Orthorhombic Al3GaSb2As2 from first principles

This crystal was built from Al3BP2As2 (Pmm2; itself made from AlAs by substitution) by replacing P by Sb, then replacing B by Ga.

Method
Structure relaxed by PBEsol in the program VASP. Also run on that structure: the hybrid HSE06 (VASP). Relaxed separately: the machine-learned potential SevenNet-l3i5.

Computing times, on virtual CPUs of a shared server
Method | k-points | One run
PBEsol (VASP) | 6×6×2 | 1.7 min on 1 CPU
HSE06 (VASP) | 3×3×1 | 2.8 min on 1 CPU
SevenNet-l3i5 | n/a | under 1 s on 1 CPU
One run is the wall time to compute the 8-atom cell from scratch, at fixed geometry with those k-points, plus any analysis of its bands, orbitals and charges, which differs between methods.

The hardness isn't simulated, but is estimated as 0.151 times the shear modulus, by Teter's empirical rule. In tests on known covalent crystals, that was typically within 20% of the measured hardness, and at times 50% off. It leaves out the hardening of real samples by alloying, dopants and other defects.

Structure
The crystal is orthorhombic (Pmm2). Its primitive cell in POSCAR format:
Al3GaSb2As2
1.0
4.188 0 0
0 4.1875 0
0 0 11.8199
Ga Al Sb As
1 3 2 2
Direct
0 0 0.4914
0 0 0.9903
0.5 0.5 0.2604
0.5 0.5 0.759
0.5 0 0.1253
0.5 0 0.624
0 0.5 0.3753
0 0.5 0.8745

Al has 2 As at 2.50 and 2 Sb at 2.63 Å; Ga has 2 As at 2.50 and 2 Sb at 2.62 Å.

Properties
Property | PBEsol | HSE06 | SevenNet-l3i5
Band gap (eV) | 0.46 | 1.28 | n/a
Formation energy (eV/atom) | −0.222 | n/a | −0.282
Volume per atom (Å³) | 25.91 | n/a | 27.08
Bulk modulus (GPa) | 61 | n/a | 56
Vickers hardness estimate (GPa) | 5.1 | n/a | 3.5
Harmonic-mean electron mass (m_e) | 0.078 | n/a | n/a

In PBEsol the gap is direct; the valence edge is mainly Sb p and As p.

Stability
At 0 K, PBEsol finds no imaginary vibration at the zone centre.